Relaxed structures: Fe2Co2PtNi3

One point defect at a time was put into Fe2Co2PtNi3: Fe vacancy (next to 6 Co and 6 Ni); Ni-on-Co antisite (next to 2 Co, 4 Fe, 4 Ni and 2 Pt); Pt vacancy. The perfect cell has 32 atoms. Its lattice was held, and the atoms relaxed.

Fe2Co2PtNi3 (Pmm2), spin-polarized, relaxed in r2SCAN:
{"group": "Pmm2", "cell": {"a": 3.608, "b": 3.62, "c": 7.104}, "sites": [["Co", "1b", 0, 0.5, 0.0002], ["Co", "1d", 0.5, 0.5, 0.2374], ["Fe", "1c", 0.5, 0, 0.0019], ["Fe", "1c", 0.5, 0, 0.4957], ["Ni", "1a", 0, 0, 0.2431], ["Ni", "1a", 0, 0, 0.7607], ["Ni", "1d", 0.5, 0.5, 0.7607], ["Pt", "1b", 0, 0.5, 0.5004]]}

Fe2Co2PtNi3 (Pmm2), spin-polarized, relaxed in PBEsol:
{"group": "Pmm2", "cell": {"a": 3.569, "b": 3.577, "c": 7.073}, "sites": [["Co", "1c", 0.5, 0, 0.7625], ["Co", "1d", 0.5, 0.5, 0.9984], ["Fe", "1a", 0, 0, 0.5035], ["Fe", "1a", 0, 0, 0.9982], ["Ni", "1b", 0, 0.5, 0.2393], ["Ni", "1b", 0, 0.5, 0.758], ["Ni", "1c", 0.5, 0, 0.2396], ["Pt", "1d", 0.5, 0.5, 0.5005]]}

A neutral Fe vacancy (next to 6 Co and 6 Ni) in Fe2Co2PtNi3 (Pmm2), 32-atom cell, spin-polarized, relaxed in r2SCAN:
{"group": "Fmm2", "cell": {"a": 7.217, "b": 14.482, "c": 14.209}, "sites": [["Co", "8c", 0, 0.1247, 0.1185], ["Co", "8c", 0, 0.1254, 0.6155], ["Co", "16e", 0.2405, 0.1216, 0.0012], ["Fe", "4a", 0, 0, 0.2507], ["Fe", "4a", 0, 0, 0.5003], ["Fe", "4a", 0, 0, 0.7455], ["Fe", "8c", 0, 0.2458, 0.0001], ["Fe", "8c", 0, 0.2495, 0.2473], ["Ni", "8b", 0.25, 0.25, 0.1197], ["Ni", "8b", 0.25, 0.25, 0.3817], ["Ni", "8c", 0, 0.1227, 0.8806], ["Ni", "8c", 0, 0.1258, 0.383], ["Ni", "8d", 0.2467, 0, 0.1204], ["Ni", "8d", 0.2486, 0, 0.881], ["Pt", "16e", 0.2492, 0.1251, 0.7506]]}

A neutral Fe vacancy (next to 6 Co and 6 Ni) in Fe2Co2PtNi3 (Pmm2), 32-atom cell, spin-polarized, relaxed in PBEsol:
{"group": "Fmm2", "cell": {"a": 7.154, "b": 14.276, "c": 14.146}, "sites": [["Co", "8c", 0, 0.1232, 0.1162], ["Co", "8c", 0, 0.1251, 0.6185], ["Co", "16e", 0.248, 0.1242, 0.0013], ["Fe", "4a", 0, 0, 0.2496], ["Fe", "4a", 0, 0, 0.5007], ["Fe", "4a", 0, 0, 0.7473], ["Fe", "8c", 0, 0.2498, 0.248], ["Fe", "8c", 0, 0.2499, 0.0001], ["Ni", "8b", 0.25, 0.25, 0.1207], ["Ni", "8b", 0.25, 0.25, 0.3806], ["Ni", "8c", 0, 0.1236, 0.8818], ["Ni", "8c", 0, 0.1249, 0.3805], ["Ni", "8d", 0.2476, 0, 0.8823], ["Ni", "8d", 0.2485, 0, 0.1195], ["Pt", "16e", 0.25, 0.1247, 0.75]]}

A neutral Ni-on-Co antisite (next to 2 Co, 4 Fe, 4 Ni and 2 Pt) in Fe2Co2PtNi3 (Pmm2), 32-atom cell, spin-polarized, relaxed in r2SCAN:
{"group": "Fmm2", "cell": {"a": 7.217, "b": 14.482, "c": 14.209}, "sites": [["Co", "4a", 0, 0, 0.9931], ["Co", "8b", 0.25, 0.25, 0.3751], ["Co", "8c", 0, 0.2487, 0.9936], ["Co", "8d", 0.2491, 0, 0.8756], ["Fe", "8c", 0, 0.1248, 0.8762], ["Fe", "8c", 0, 0.1251, 0.1225], ["Fe", "8c", 0, 0.1253, 0.3752], ["Fe", "8c", 0, 0.1254, 0.6243], ["Ni", "4a", 0, 0, 0.2552], ["Ni", "4a", 0, 0, 0.495], ["Ni", "4a", 0, 0, 0.7549], ["Ni", "8c", 0, 0.25, 0.2554], ["Ni", "16e", 0.2465, 0.1242, 0.4963], ["Ni", "16e", 0.25, 0.1248, 0.7552], ["Pt", "8b", 0.25, 0.25, 0.125], ["Pt", "8d", 0.2495, 0, 0.1251]]}

A neutral Ni-on-Co antisite (next to 2 Co, 4 Fe, 4 Ni and 2 Pt) in Fe2Co2PtNi3 (Pmm2), 32-atom cell, spin-polarized, relaxed in PBEsol:
{"group": "Fmm2", "cell": {"a": 7.154, "b": 14.276, "c": 14.146}, "sites": [["Co", "4a", 0, 0, 0.9939], ["Co", "8b", 0.25, 0.25, 0.3757], ["Co", "8c", 0, 0.2493, 0.9938], ["Co", "8d", 0.2487, 0, 0.8756], ["Fe", "8c", 0, 0.1249, 0.8759], ["Fe", "8c", 0, 0.125, 0.1233], ["Fe", "8c", 0, 0.1253, 0.6242], ["Fe", "8c", 0, 0.1255, 0.3755], ["Ni", "4a", 0, 0, 0.2554], ["Ni", "4a", 0, 0, 0.4945], ["Ni", "4a", 0, 0, 0.7551], ["Ni", "8c", 0, 0.2499, 0.7552], ["Ni", "16e", 0.2493, 0.1248, 0.4957], ["Ni", "16e", 0.2499, 0.1251, 0.2553], ["Pt", "8b", 0.25, 0.25, 0.1247], ["Pt", "8d", 0.2497, 0, 0.1249]]}

A neutral Pt vacancy in Fe2Co2PtNi3 (Pmm2), 32-atom cell, spin-polarized, relaxed in r2SCAN:
{"group": "Fmm2", "cell": {"a": 7.217, "b": 14.482, "c": 14.209}, "sites": [["Co", "4a", 0, 0, 0.1263], ["Co", "4a", 0, 0, 0.6217], ["Co", "8b", 0.25, 0.25, 0.2444], ["Co", "8c", 0, 0.2497, 0.6256], ["Co", "8d", 0.2447, 0, 0.2462], ["Fe", "16e", 0.2372, 0.1197, 0.3738], ["Fe", "16e", 0.2475, 0.1251, 0.6254], ["Ni", "8b", 0.25, 0.25, 0.0049], ["Ni", "8c", 0, 0.1227, 0.7476], ["Ni", "8c", 0, 0.1239, 0.2463], ["Ni", "8c", 0, 0.1247, 0.0053], ["Ni", "8c", 0, 0.125, 0.5038], ["Ni", "8d", 0.246, 0, 0.5032], ["Pt", "4a", 0, 0, 0.8761], ["Pt", "8c", 0, 0.249, 0.8748]]}

A neutral Pt vacancy in Fe2Co2PtNi3 (Pmm2), 32-atom cell, spin-polarized, relaxed in PBEsol:
{"group": "Fmm2", "cell": {"a": 7.154, "b": 14.276, "c": 14.146}, "sites": [["Co", "4a", 0, 0, 0.1269], ["Co", "4a", 0, 0, 0.6253], ["Co", "8b", 0.25, 0.25, 0.2444], ["Co", "8c", 0, 0.2496, 0.6255], ["Co", "8d", 0.2458, 0, 0.2457], ["Fe", "16e", 0.235, 0.1186, 0.3733], ["Fe", "16e", 0.2498, 0.1253, 0.6257], ["Ni", "8b", 0.25, 0.25, 0.0048], ["Ni", "8c", 0, 0.1238, 0.5041], ["Ni", "8c", 0, 0.1242, 0.7464], ["Ni", "8c", 0, 0.1243, 0.2466], ["Ni", "8c", 0, 0.1245, 0.0051], ["Ni", "8d", 0.2459, 0, 0.5034], ["Pt", "4a", 0, 0, 0.8752], ["Pt", "8c", 0, 0.2484, 0.8749]]}
